Crystal record: Nb2MoWSe10 (P-4m2)

Nb2MoWSe10 was built from VMoO5 (P4/n) by replacing V by Nb, then replacing 50% of the Mo by W in an ordered pattern, then replacing O by Se.

We optimised the atoms and lattice with plane-wave r2SCAN in VASP, keeping the symmetry. We then ran the hybrid HSE06 (VASP) on the result. For comparison we relaxed it with PBEsol (VASP) and the machine-learned potential PET-OMAD-S.

Computing times, on virtual CPUs of a shared Intel Xeon server
Method | k-points | One run
r2SCAN (VASP) | 4×4×7 | not given
r2SCAN (GPAW) | 4×4×7 | 9.1 min on 8 CPUs
PBEsol (VASP) | 4×4×7 | not given
SCAN (VASP) | 4×4×7 | not given
mBEEF (VASP) | 4×4×7 | not given
HSE06 (VASP) | 4×4×6 | not given
PET-OMAD-S | n/a | under 1 s on 1 CPU
One run is the wall time to compute the 14-atom cell from scratch, at fixed geometry with those k-points, plus any analysis of its bands, orbitals and charges, which differs between methods. HSE06 (VASP) takes its exact exchange from every second k-point along each axis.

A machine-learned potential finds that this structure, once disturbed, distorts and gains at least 16 meV per atom. HSE06 tends to make a metal's bands too wide and its moments too large, so a GGA is often nearer to measurement. The density of states is a broadened average over interpolated bands, and can be 20% or more from the value at the Fermi level itself.

Property | Method and value
Formation energy (eV/atom) | r2SCAN gives −0.298, PBEsol gives −0.141
Volume per atom (Å³) | r2SCAN gives 29.56, PBEsol gives 27.90, PET-OMAD-S gives 27.95
Bulk modulus (GPa) | PET-OMAD-S gives 44
Density of states within 0.4 eV of E_F (states/eV per atom) | r2SCAN gives 0.43, HSE06 gives 0.28, PBEsol gives 0.51

It has no band gap in r2SCAN, and the states at the Fermi level are mainly Nb d and Mo d. It has none in HSE06 either.

At 0 K, PET-OMAD-S finds it unstable, with imaginary vibration at the zone centre (down to 32i cm⁻¹).

{"space_group": "P-4m2 (No. 115)", "abc_angstrom": [8.773, 8.773, 5.376], "angles": [90, 90, 90], "sites": [["Se", "2g", 0, 0.5, 0.2524], ["Se", "4k", 0.5, 0.2928, 0.2654], ["Se", "4j", 0.2094, 0, 0.2637], ["Nb", "2g", 0.5, 0, 0.3146], ["W", "1b", 0.5, 0.5, 0], ["Mo", "1a", 0, 0, 0]]}